Relaxed structures: NdCoSb2

Films of NdCoSb2 with (100) faces were cut to different thicknesses. Each has the bulk's composition, and bare surfaces. The in-plane lattice was held at the bulk's, and all atoms relaxed.

NdCoSb2 (P4/nmm), spin-polarized, relaxed in PBEsol (VASP):
{"group": "P4/nmm", "origin": 2, "cell": {"a": 4.284, "c": 9.741}, "sites": [["Co", "2a", 0.25, 0.75, 0], ["Nd", "2c", 0.25, 0.25, 0.757], ["Sb", "2b", 0.25, 0.75, 0.5], ["Sb", "2c", 0.25, 0.25, 0.1357]]}

NdCoSb2 (P4/nmm), spin-polarized, relaxed in PBEsol+U (our DFT code):
{"group": "P4/nmm", "origin": 2, "cell": {"a": 4.311, "c": 9.669}, "sites": [["Co", "2a", 0.25, 0.75, 0], ["Nd", "2c", 0.25, 0.25, 0.7603], ["Sb", "2b", 0.25, 0.75, 0.5], ["Sb", "2c", 0.25, 0.25, 0.1347]]}

The (100) surface of NdCoSb2 (P4/nmm), 4.3 Å film, spin-polarized, relaxed in PBEsol (VASP):
8
Lattice="4.2834 0 0 0 9.7403 0 0 0 15.141" pbc="T T F"
Sb 0 0.896 5.945
Sb 2.142 4.943 6.585
Co 2.142 9.686 6.828
Nd 0 7.588 7.038
Nd 2.142 2.152 8.103
Co 0 0.054 8.313
Sb 0 4.797 8.556
Sb 2.142 8.845 9.196
